Relaxed structures: LaRhSi2

In LaRhSi2, one La atom in 8 was replaced by K, Y or Ba. All runs used one cell of 32 atoms, in which the atoms and the lattice relaxed.

LaRhSi2 (C2/c), relaxed in r2SCAN:
{"group": "C2/c", "cell": {"a": 4.344, "b": 16.954, "c": 4.202, "beta": 90.01}, "sites": [["La", "4e", 0, 0.1059, 0.25], ["Rh", "4e", 0, 0.3192, 0.25], ["Si", "4e", 0, 0.2493, 0.75], ["Si", "4e", 0, 0.4597, 0.25]]}

LaRhSi2 (C2/c), relaxed in PBEsol:
{"group": "C2/c", "cell": {"a": 4.287, "b": 16.835, "c": 4.175, "beta": 90.01}, "sites": [["La", "4e", 0, 0.1059, 0.75], ["Rh", "4e", 0, 0.3197, 0.75], ["Si", "4e", 0, 0.2491, 0.25], ["Si", "4e", 0, 0.4602, 0.75]]}

LaRhSi2 (C2/c), relaxed in HSE06:
{"group": "C2/c", "cell": {"a": 4.327, "b": 16.839, "c": 4.192, "beta": 90.02}, "sites": [["La", "4e", 0, 0.1059, 0.75], ["Rh", "4e", 0, 0.3186, 0.75], ["Si", "4e", 0, 0.2493, 0.25], ["Si", "4e", 0, 0.4591, 0.75]]}

K substituting for La in LaRhSi2 (C2/c), 1 in 8, relaxed in r2SCAN:
32
Lattice="-8.7559 0 -0.0063 4.3719 0 -8.3427 2.192 -8.4929 4.1745" pbc="T T T"
Si 2.184 -0.724 -7.301
Si -2.194 -0.634 -7.304
Si -2.206 -4.268 -5.268
Rh 0.012 -5.39 -5.238
Rh 4.364 -5.432 -5.207
Si 2.202 -4.239 -5.169
La -4.389 -1.785 -5.19
La 0.004 -1.8 -5.229
Rh -2.193 -3.087 -3.189
La -2.187 -6.693 -3.139
La 2.183 -6.693 -3.121
Si -4.38 -4.228 -3.133
Si -0.002 -4.224 -3.13
Rh 2.188 -3.087 -3.071
Si -6.634 -0.712 -3.133
Si -2.127 -0.712 -3.132
Si 0.041 -7.798 -1.066
Si 4.33 -7.843 -1.064
Rh -4.368 -5.432 -1.052
Si -2.206 -4.239 -1.09
La -4.372 -1.785 -1.076
Rh -0.016 -5.39 -1.021
Si 2.201 -4.268 -0.991
La -0.008 -1.8 -1.03
K -2.188 -6.753 1.042
La 2.19 -6.714 1.045
Si -4.438 -4.201 1.006
Rh -2.188 -3.109 1.042
Rh -6.566 -3.006 1.038
Si 0.061 -4.201 1.077
Si -4.417 -7.798 3.149
Si 0.049 -7.843 3.154

K substituting for La in LaRhSi2 (C2/c), 1 in 8, relaxed in PBEsol:
32
Lattice="-8.637 0 -0.0026 4.3161 0 -8.2975 2.1605 -8.4365 4.1501" pbc="T T T"
Si 2.157 -0.694 -7.261
Si -2.161 -0.635 -7.262
Rh 0.01 -5.37 -5.203
Rh 4.307 -5.4 -5.181
Si -2.171 -4.244 -5.225
Si 2.168 -4.217 -5.16
La -4.326 -1.776 -5.163
La 0.004 -1.785 -5.203
Rh -2.161 -3.06 -3.157
La -2.156 -6.647 -3.113
La 2.154 -6.647 -3.111
Si -4.319 -4.195 -3.113
Si -0.001 -4.19 -3.112
Rh 2.159 -3.06 -3.067
Si -6.552 -0.703 -3.114
Si -2.086 -0.703 -3.113
Si 0.053 -7.757 -1.056
Si 4.261 -7.788 -1.059
Si -2.17 -4.217 -1.064
La -4.313 -1.776 -1.064
Rh -4.309 -5.4 -1.043
Rh -0.011 -5.37 -1.021
Si 2.169 -4.244 -0.999
La -0.005 -1.785 -1.021
K -2.159 -6.723 1.037
La 2.16 -6.658 1.038
Si -4.356 -4.172 1.011
Rh -2.159 -3.059 1.037
Rh -6.477 -2.993 1.035
Si 0.038 -4.172 1.063
Si -4.371 -7.757 3.13
Si 0.058 -7.788 3.135

K substituting for La in LaRhSi2 (C2/c), 1 in 8, relaxed in HSE06:
32
Lattice="-8.7334 0 -0.0265 4.3415 0 -8.3126 2.196 -8.4283 4.1696" pbc="T T T"
Si 2.161 -0.772 -7.279
Si -2.205 -0.604 -7.292
Rh 0.031 -5.317 -5.254
Si -2.211 -4.244 -5.288
Rh 4.336 -5.393 -5.186
La -4.39 -1.769 -5.176
La -0.002 -1.785 -5.215
Si 2.208 -4.186 -5.107
La -2.187 -6.643 -3.163
Rh -2.193 -3.078 -3.225
La 2.168 -6.643 -3.082
Si -4.376 -4.195 -3.135
Si -0.009 -4.195 -3.122
Si -6.63 -0.719 -3.142
Si -2.122 -0.719 -3.129
Rh 2.174 -3.078 -3.019
Si 4.313 -7.797 -1.056
Si 0.033 -7.715 -1.066
Rh -4.355 -5.393 -1.059
Si -2.227 -4.186 -1.138
La -4.363 -1.769 -1.095
Rh -0.05 -5.317 -0.99
Si 2.192 -4.244 -0.957
La -0.017 -1.785 -1.03
K -2.18 -6.704 1.034
La 2.187 -6.681 1.047
Si -4.469 -4.15 0.971
Rh -2.18 -3.154 1.034
Rh -6.547 -2.955 1.021
Si 0.108 -4.15 1.098
Si -4.394 -7.715 3.134
Si 0.06 -7.797 3.151

Y substituting for La in LaRhSi2 (C2/c), 1 in 8, relaxed in r2SCAN:
32
Lattice="-8.6399 0 -0.0023 4.3177 0 -8.3783 2.1611 -8.4576 4.1903" pbc="T T T"
Si -2.162 -0.695 -7.333
Si 2.158 -0.654 -7.331
Rh 4.3 -5.402 -5.255
Si 2.152 -4.257 -5.273
Rh 0.018 -5.418 -5.248
Si -2.153 -4.243 -5.209
La -4.313 -1.791 -5.246
La -0.01 -1.779 -5.226
Rh 2.162 -3.055 -3.173
Si -6.446 -0.67 -3.152
La -2.159 -6.67 -3.143
La 2.157 -6.67 -3.141
Si -4.321 -4.227 -3.143
Si -0.001 -4.222 -3.142
Rh -2.163 -3.055 -3.111
Si -2.195 -0.67 -3.135
Si 2.151 -4.243 -1.075
La 0.008 -1.779 -1.058
Si -0.038 -7.78 -1.017
Si 4.357 -7.762 -1.021
Rh -4.301 -5.402 -1.03
Rh -0.02 -5.418 -1.037
Si -2.153 -4.257 -1.012
La -4.328 -1.791 -1.041
La 2.16 -6.657 1.048
Y -2.16 -6.645 1.047
Si -0.035 -4.227 1.035
Rh -6.48 -3.085 1.046
Rh -2.16 -3.031 1.047
Si -4.284 -4.227 1.059
Si -4.281 -7.78 3.11
Si -0.037 -7.762 3.117

Y substituting for La in LaRhSi2 (C2/c), 1 in 8, relaxed in PBEsol:
32
Lattice="-8.5285 0 -0.002 4.2623 0 -8.326 2.1331 -8.4005 4.164" pbc="T T T"
Si -2.134 -0.673 -7.287
Si 2.13 -0.644 -7.286
Rh 0.016 -5.388 -5.215
Rh 4.247 -5.375 -5.222
Si -2.127 -4.218 -5.184
Si 2.126 -4.228 -5.233
La -4.259 -1.779 -5.211
La -0.008 -1.766 -5.192
La -2.132 -6.624 -3.126
La 2.13 -6.624 -3.12
Si -4.265 -4.197 -3.124
Si -0.001 -4.192 -3.123
Rh -2.135 -3.027 -3.098
Rh 2.134 -3.027 -3.147
Si -6.37 -0.66 -3.129
Si -2.16 -0.66 -3.118
Si 2.126 -4.218 -1.061
La 0.007 -1.766 -1.053
Si -0.039 -7.737 -1.017
Si 4.303 -7.723 -1.019
Rh -4.248 -5.375 -1.023
Rh -0.017 -5.388 -1.03
Si -2.127 -4.228 -1.013
La -4.271 -1.779 -1.036
Y -2.132 -6.604 1.04
La 2.132 -6.615 1.041
Si -0.023 -4.192 1.03
Rh -6.396 -3.044 1.039
Rh -2.132 -3.006 1.04
Si -4.241 -4.192 1.051
Si -4.225 -7.737 3.098
Si -0.038 -7.723 3.102

Y substituting for La in LaRhSi2 (C2/c), 1 in 8, relaxed in HSE06:
32
Lattice="-8.6119 0 -0.0028 4.3032 0 -8.3571 2.1544 -8.4016 4.1799" pbc="T T T"
Si -2.155 -0.694 -7.314
Si 2.151 -0.666 -7.313
Rh 0.017 -5.369 -5.237
Rh 4.284 -5.359 -5.239
Si -2.15 -4.215 -5.203
Si 2.146 -4.227 -5.25
La -4.301 -1.779 -5.232
La -0.009 -1.769 -5.214
Rh 2.155 -3.045 -3.158
La -2.152 -6.625 -3.139
La 2.15 -6.625 -3.13
Si -4.307 -4.198 -3.136
Si -0.001 -4.193 -3.134
Rh -2.157 -3.045 -3.111
Si -6.427 -0.677 -3.144
Si -2.187 -0.677 -3.128
Si 2.148 -4.215 -1.066
La 0.007 -1.769 -1.055
Si -0.037 -7.718 -1.016
Si 4.342 -7.706 -1.021
Rh -4.287 -5.359 -1.029
Rh -0.019 -5.369 -1.032
Si -2.148 -4.227 -1.019
La -4.313 -1.779 -1.04
Y -2.153 -6.595 1.044
La 2.153 -6.614 1.046
Si -0.025 -4.198 1.036
Rh -6.459 -3.066 1.043
Rh -2.153 -3.029 1.044
Si -4.281 -4.198 1.052
Si -4.268 -7.718 3.105
Si -0.035 -7.706 3.112

Ba substituting for La in LaRhSi2 (C2/c), 1 in 8, relaxed in r2SCAN:
32
Lattice="-8.76 0 -0.0022 4.3779 0 -8.4045 2.1911 -8.5078 4.2034" pbc="T T T"
Si -2.192 -0.655 -7.355
Si 2.188 -0.717 -7.354
Si -2.205 -4.264 -5.302
La 0.008 -1.814 -5.272
Rh -0.02 -5.404 -5.249
Rh 4.395 -5.431 -5.234
Si 2.198 -4.238 -5.212
La -4.393 -1.803 -5.237
La 2.189 -6.698 -3.156
Si -4.381 -4.229 -3.153
Si -0.001 -4.229 -3.152
Rh -2.189 -3.092 -3.204
Si -2.12 -0.722 -3.161
La -2.191 -6.698 -3.148
Rh 2.187 -3.092 -3.1
Si -6.641 -0.722 -3.146
Si 0.06 -7.816 -1.09
Si 4.319 -7.846 -1.085
Rh -4.397 -5.431 -1.07
Rh 0.019 -5.404 -1.055
Si -2.2 -4.238 -1.092
La -4.369 -1.803 -1.07
Si 2.203 -4.264 -1.002
La -0.01 -1.814 -1.032
Si -4.429 -4.22 1.027
Rh -6.57 -3.026 1.049
Ba -2.19 -6.752 1.05
La 2.19 -6.72 1.051
Si 0.05 -4.22 1.074
Rh -2.19 -3.099 1.05
Si -4.439 -7.816 3.19
Si 0.062 -7.846 3.188

Ba substituting for La in LaRhSi2 (C2/c), 1 in 8, relaxed in PBEsol:
32
Lattice="-8.6381 0 -0.0006 4.3185 0 -8.3536 2.1598 -8.4454 4.1771" pbc="T T T"
Si -2.16 -0.65 -7.31
Si 2.159 -0.697 -7.31
Si -2.17 -4.237 -5.258
Rh -0.016 -5.377 -5.215
Rh 4.332 -5.399 -5.203
Si 2.167 -4.216 -5.191
La -4.329 -1.789 -5.206
La 0.008 -1.8 -5.243
Rh -2.158 -3.059 -3.175
La -2.159 -6.65 -3.125
La 2.158 -6.65 -3.141
Si -4.319 -4.193 -3.133
Si 0 -4.191 -3.133
Rh 2.158 -3.059 -3.091
Si -6.556 -0.704 -3.128
Si -2.083 -0.704 -3.138
Si 0.065 -7.768 -1.075
Si 4.253 -7.791 -1.074
Rh -4.333 -5.399 -1.062
Rh 0.015 -5.377 -1.051
Si -2.167 -4.216 -1.075
La -4.309 -1.789 -1.06
Si 2.169 -4.237 -1.008
La -0.008 -1.8 -1.022
Ba -2.159 -6.706 1.044
La 2.16 -6.662 1.044
Si -4.351 -4.189 1.025
Rh -2.159 -3.061 1.044
Rh -6.478 -3.008 1.044
Si 0.032 -4.189 1.063
Si -4.384 -7.768 3.163
Si 0.066 -7.791 3.163

Ba substituting for La in LaRhSi2 (C2/c), 1 in 8, relaxed in HSE06:
32
Lattice="-8.7241 0 -0.0064 4.356 0 -8.3775 2.1841 -8.4519 4.1919" pbc="T T T"
Si -2.186 -0.659 -7.335
Si 2.176 -0.719 -7.332
Si -2.199 -4.237 -5.287
La 0.006 -1.802 -5.256
Rh -0.02 -5.359 -5.234
Rh 4.371 -5.387 -5.223
Si 2.186 -4.208 -5.198
La -4.378 -1.794 -5.221
Rh -2.18 -3.085 -3.196
Si -2.115 -0.727 -3.154
La -2.185 -6.656 -3.141
La 2.181 -6.656 -3.144
Si -4.364 -4.204 -3.146
Si -0.002 -4.198 -3.143
Rh 2.175 -3.085 -3.09
Si -6.613 -0.727 -3.138
Si 0.058 -7.757 -1.087
Si 4.3 -7.786 -1.076
Rh -4.376 -5.387 -1.063
Rh 0.016 -5.359 -1.052
Si -2.191 -4.208 -1.087
La -4.351 -1.794 -1.071
Si 2.194 -4.237 -0.998
La -0.01 -1.802 -1.03
Ba -2.18 -6.707 1.046
La 2.182 -6.675 1.049
Si -4.411 -4.188 1.023
Rh -2.18 -3.083 1.046
Rh -6.542 -3.013 1.043
Si 0.051 -4.188 1.069
Si -4.419 -7.757 3.179
Si 0.064 -7.786 3.174
